Relaxed structures: MgGa2SiAs4

Films of MgGa2SiAs4 with (100) faces were cut to different thicknesses. Each has the bulk's composition, and bare surfaces. Indices refer to the conventional cell of the ordered crystal (I-42m). The in-plane lattice was held at the bulk's, and all atoms relaxed.

The (100) surface of MgGa2SiAs4 (I-42m), 5.8 Å film, relaxed in r2SCAN (VASP):
16
Lattice="5.7675 0 0 0 11.1138 0 0 0 18.5879" pbc="T T F"
As 0.942 0.851 6.455
As 4.825 10.263 6.455
Ga 5.48 2.761 7.614
Ga 0.287 8.352 7.614
Si 2.884 0 7.759
Mg 0 0 8.956
As 3.808 1.674 9.116
As 1.96 9.44 9.116
As 0.924 3.883 9.472
As 4.843 7.231 9.472
Mg 2.884 5.557 9.632
Si 0 5.557 10.829
Ga 2.597 2.796 10.974
Ga 3.171 8.318 10.974
As 3.826 4.706 12.133
As 1.942 6.408 12.133

The (100) surface of MgGa2SiAs4 (I-42m), 5.8 Å film, relaxed in PBEsol (VASP):
16
Lattice="5.7686 0 0 0 11.1022 0 0 0 18.5879" pbc="T T F"
As 0.945 0.842 6.449
As 4.824 10.261 6.449
Ga 5.473 2.733 7.605
Ga 0.296 8.369 7.605
Si 2.884 0 7.766
Mg 0 0 8.974
As 3.801 1.686 9.126
As 1.967 9.416 9.126
As 0.917 3.865 9.462
As 4.852 7.238 9.462
Mg 2.884 5.551 9.614
Si 0 5.551 10.822
Ga 2.589 2.818 10.983
Ga 3.18 8.285 10.983
As 3.829 4.71 12.138
As 1.939 6.393 12.138

The (100) surface of MgGa2SiAs4 (I-42m), 8.7 Å film, relaxed in r2SCAN (VASP):
24
Lattice="5.7675 0 0 0 11.1138 0 0 0 21.4724" pbc="T T F"
As 0.979 0.837 6.479
As 4.789 10.277 6.479
Ga 5.677 2.603 7.849
Ga 0.09 8.511 7.849
Si 2.884 0 7.873
Mg 2.884 5.557 7.894
As 4.093 1.458 9.275
As 1.272 4.161 9.298
As 4.496 6.953 9.298
As 1.675 9.656 9.275
Mg 0 0 10.736
Ga 2.884 2.951 10.736
Si 0 5.557 10.736
Ga 2.884 8.163 10.736
As 1.675 1.458 12.197
As 4.496 4.161 12.174
As 1.272 6.953 12.174
As 4.093 9.656 12.197
Si 2.884 0 13.599
Ga 0.09 2.603 13.623
Mg 2.884 5.557 13.578
Ga 5.677 8.511 13.623
As 4.789 0.837 14.993
As 0.979 10.277 14.993

The (100) surface of MgGa2SiAs4 (I-42m), 8.7 Å film, relaxed in PBEsol (VASP):
24
Lattice="5.7686 0 0 0 11.1022 0 0 0 21.4724" pbc="T T F"
As 0.973 0.831 6.48
As 4.795 10.271 6.48
Mg 2.884 5.551 7.806
Si 2.884 0 7.866
Ga 5.717 2.557 7.908
Ga 0.051 8.546 7.908
As 4.08 1.46 9.291
As 1.278 4.173 9.279
As 4.49 6.93 9.279
As 1.688 9.642 9.291
Mg 0 0 10.736
Ga 2.884 2.988 10.736
Si 0 5.551 10.736
Ga 2.884 8.114 10.736
As 1.688 1.46 12.182
As 4.49 4.173 12.194
As 1.278 6.93 12.194
As 4.08 9.642 12.182
Si 2.884 0 13.607
Ga 0.051 2.557 13.565
Ga 5.717 8.546 13.565
Mg 2.884 5.551 13.666
As 4.795 0.831 14.993
As 0.973 10.271 14.993

The (100) surface of MgGa2SiAs4 (I-42m), 11.5 Å film, relaxed in r2SCAN (VASP):
32
Lattice="5.7675 0 0 0 11.1138 0 0 0 24.3569" pbc="T T F"
As 0.959 0.847 6.493
As 4.809 10.267 6.493
Ga 5.606 2.651 7.799
Ga 0.161 8.463 7.799
Si 2.884 0 7.859
Mg 2.884 5.557 8.11
As 4.029 1.493 9.255
As 1.238 4.078 9.346
As 4.529 7.035 9.346
As 1.738 9.621 9.255
Mg 0 0 10.511
Si 0 5.557 10.719
Ga 2.79 2.846 10.832
Ga 2.977 8.267 10.832
As 4.353 4.242 12.115
As 1.415 6.871 12.115
As 1.469 1.315 12.242
As 4.299 9.799 12.242
Ga 5.674 2.71 13.525
Ga 0.094 8.403 13.525
Si 2.884 0 13.637
Mg 2.884 5.557 13.846
As 4.122 1.479 15.011
As 1.645 9.635 15.011
As 1.146 4.064 15.101
As 4.622 7.05 15.101
Mg 0 0 16.247
Si 0 5.557 16.498
Ga 2.722 2.906 16.558
Ga 3.045 8.207 16.558
As 3.842 4.71 17.864
As 1.925 6.403 17.864

The (100) surface of MgGa2SiAs4 (I-42m), 11.5 Å film, relaxed in PBEsol (VASP):
32
Lattice="5.7686 0 0 0 11.1022 0 0 0 24.3569" pbc="T T F"
As 0.959 0.834 6.496
As 4.809 10.269 6.496
Ga 5.599 2.641 7.782
Ga 0.169 8.461 7.782
Si 2.884 0 7.857
Mg 2.884 5.551 8.247
As 3.998 1.529 9.247
As 1.771 9.573 9.247
As 1.202 4.035 9.371
As 4.566 7.067 9.371
Mg 0 0 10.399
Si 0 5.551 10.741
Ga 2.783 2.86 10.871
Ga 2.986 8.242 10.871
As 1.445 1.282 12.205
As 4.33 4.269 12.152
As 1.439 6.833 12.152
As 4.323 9.82 12.205
Ga 5.667 2.691 13.486
Ga 0.101 8.411 13.486
Si 2.884 0 13.616
Mg 2.884 5.551 13.958
As 4.087 1.516 14.986
As 1.682 9.586 14.986
As 1.113 4.022 15.11
As 4.655 7.08 15.11
Mg 0 0 16.11
Si 0 5.551 16.5
Ga 2.715 2.91 16.575
Ga 3.054 8.192 16.575
As 3.844 4.717 17.861
As 1.925 6.385 17.861

The (100) surface of MgGa2SiAs4 (I-42m), 14.4 Å film, relaxed in r2SCAN (VASP):
40
Lattice="5.7675 0 0 0 11.1138 0 0 0 27.2413" pbc="T T F"
As 0.958 0.854 6.485
As 4.81 10.26 6.485
Ga 5.617 2.634 7.821
Ga 0.151 8.48 7.821
Si 2.884 0 7.853
Mg 2.884 5.557 8.03
As 4.052 1.459 9.268
As 1.27 4.084 9.311
As 4.497 7.03 9.311
As 1.715 9.655 9.268
Mg 0 0 10.606
Si 0 5.557 10.666
Ga 2.822 2.841 10.814
Ga 2.946 8.273 10.814
As 4.431 4.204 12.076
As 1.336 6.91 12.076
As 1.493 1.376 12.27
As 4.274 9.738 12.27
Si 2.884 0 13.621
Ga 0 2.785 13.621
Mg 2.884 5.557 13.621
Ga 0 8.329 13.621
As 4.274 1.376 14.971
As 1.493 9.738 14.971
As 1.336 4.204 15.165
As 4.431 6.91 15.165
Ga 2.946 2.841 16.428
Ga 2.822 8.273 16.428
Mg 0 0 16.635
Si 0 5.557 16.575
As 4.497 4.084 17.93
As 1.27 7.03 17.93
As 1.715 1.459 17.974
As 4.052 9.655 17.974
Mg 2.884 5.557 19.212
Si 2.884 0 19.389
Ga 0.151 2.634 19.42
Ga 5.617 8.48 19.42
As 4.81 0.854 20.756
As 0.958 10.26 20.756

The (100) surface of MgGa2SiAs4 (I-42m), 14.4 Å film, relaxed in PBEsol (VASP):
40
Lattice="5.7686 0 0 0 11.1022 0 0 0 27.2413" pbc="T T F"
As 0.953 0.847 6.475
As 4.815 10.255 6.475
Si 2.884 0 7.836
Ga 5.617 2.61 7.823
Ga 0.151 8.492 7.823
Mg 2.884 5.551 8.079
As 4.034 1.467 9.268
As 1.257 4.054 9.311
As 4.511 7.048 9.311
As 1.735 9.635 9.268
Mg 0 0 10.569
Si 0 5.551 10.659
Ga 2.815 2.849 10.832
Ga 2.953 8.253 10.832
As 4.437 4.199 12.078
As 1.332 6.903 12.078
As 1.484 1.369 12.265
As 4.284 9.733 12.265
Si 2.884 0 13.621
Ga 0 2.779 13.621
Mg 2.884 5.551 13.621
Ga 0 8.323 13.621
As 4.284 1.369 14.976
As 1.484 9.733 14.976
As 1.332 4.199 15.164
As 4.437 6.903 15.164
Ga 2.953 2.849 16.41
Ga 2.815 8.253 16.41
Si 0 5.551 16.583
Mg 0 0 16.672
As 4.511 4.054 17.93
As 1.257 7.048 17.93
As 1.735 1.467 17.973
As 4.034 9.635 17.973
Mg 2.884 5.551 19.163
Si 2.884 0 19.405
Ga 0.151 2.61 19.419
Ga 5.617 8.492 19.419
As 4.815 0.847 20.766
As 0.953 10.255 20.766
